Relaxed structures: InI

In a sheet of InI, every I atom was replaced by Cl or Br. Each began in the structure of InI, and the atoms and the in-plane lattice relaxed within its symmetry.

A sheet of InCl, relaxed in PBEsol (VASP):
4
Lattice="4.272 0 0 0 4.272 0 0 0 16.0717" pbc="T T F"
In 2.136 1.068 6.313
Cl 0 3.204 6.953
Cl 2.136 1.068 9.118
In 0 3.204 9.759

A sheet of InBr, relaxed in PBEsol (VASP):
4
Lattice="4.4946 0 0 0 4.4946 0 0 0 16.2279" pbc="T T F"
In 2.247 1.124 6.381
Br 0 3.371 6.879
Br 2.247 1.124 9.349
In 0 3.371 9.846
